Relaxed structures: NbW2

In NbW2, every Nb atom was replaced by Ti, Mo or Ta. Each began in the structure of NbW2, and the atoms and the lattice relaxed within its symmetry.

NbW2 (I4/mmm), relaxed in r2SCAN (VASP):
{"group": "I4/mmm", "cell": {"a": 3.206, "c": 9.657}, "sites": [["Nb", "2a", 0, 0, 0], ["W", "4e", 0, 0, 0.3297]]}

MoW2 (I4/mmm), held on the lattice of NbW2, relaxed in PBEsol (GPAW):
{"group": "I4/mmm", "cell": {"a": 3.184, "c": 9.589}, "sites": [["Mo", "2a", 0, 0, 0], ["W", "4e", 0, 0, 0.3333]]}
